Monoclinic Hf2RuSi2 from first principles

The starting structure is a calculated one from the Alexandria database (agm002186492).

The geometry is from r2SCAN (our DFT code, 500 eV cutoff) under symmetry constraints. Single-point runs followed with the hybrid HSE06 (our DFT code). Values from PBEsol (our DFT code) and the machine-learned potential PET-OMAD-S follow a separate relaxation.

Computing times, on virtual CPUs of a shared AMD EPYC server
Method | k-points | One run
r2SCAN (our DFT code) | 9×9×4 | 89 s on 2 CPUs
r2SCAN (VASP) | 9×9×4 | not given
PBEsol (our DFT code) | 9×9×4 | 1.7 min on 1 CPU
HSE06 (our DFT code) | 9×9×4 | 92 s on 12 CPUs
HISS (our DFT code) | 9×9×4 | 89 s on 12 CPUs
PET-OMAD-S | n/a | under 1 s on 1 CPU
One run is the wall time to compute the 10-atom cell from scratch, at fixed geometry with those k-points, plus any analysis of its bands, orbitals and charges, which differs between methods.

HSE06 tends to make a metal's bands too wide and its moments too large, so a GGA is often nearer to measurement. The density of states is a broadened average over interpolated bands, and can be 20% or more from the value at the Fermi level itself.

data_Hf2RuSi2
_symmetry_space_group_name_H-M 'C2/m'
_symmetry_Int_Tables_number 12
_cell_length_a 9.914
_cell_length_b 3.997
_cell_length_c 9.422
_cell_angle_alpha 90
_cell_angle_beta 118.28
_cell_angle_gamma 90
loop_
_atom_site_label
_atom_site_fract_x
_atom_site_fract_y
_atom_site_fract_z
Si1 0.6404 0 0.0727
Si2 0.5181 0 0.379
Ru1 0.2756 0 0.1272
Hf1 0.0059 0 0.1801
Hf2 0.1847 0 0.5987

Property | r2SCAN | HSE06 | PBEsol | PET-OMAD-S
Formation energy (eV/atom) | −0.909 | n/a | −0.910 | −0.918
Volume per atom (Å³) | 16.44 | n/a | 16.21 | 16.19
Bulk modulus (GPa) | n/a | n/a | 182 | 166
Density of states at E_F (states/eV per atom) | 0.39 | 0.26 | 0.44 | n/a
Shear modulus (GPa) | n/a | n/a | 99 | 92
Debye temperature from elasticity (K) | n/a | n/a | 401 | 386
Highest phonon at Γ (cm⁻¹) | n/a | n/a | 449 | 434

It has no band gap in r2SCAN, and the states at the Fermi level are mainly Hf d and Ru d. It has none in HSE06 or HISS either.

At 0 K, PBEsol finds no imaginary vibration at the zone centre.